Relaxed structures: In3GaAs4

In In3GaAs4, every In atom was replaced by Al or Sb. Each began in the structure of In3GaAs4, and the atoms and the lattice relaxed within its symmetry.

Sb3GaAs4 (R3m), held on the lattice of In3GaAs4, relaxed in PBE (VASP):
{"group": "R3m", "cell": {"a": 4.305, "c": 42.16}, "sites": [["As", "3a", 0, 0, 0.0059], ["As", "3a", 0, 0, 0.2447], ["As", "3a", 0, 0, 0.4833], ["As", "3a", 0, 0, 0.7752], ["Ga", "3a", 0, 0, 0.4169], ["Sb", "3a", 0, 0, 0.1794], ["Sb", "3a", 0, 0, 0.7036], ["Sb", "3a", 0, 0, 0.9409]]}
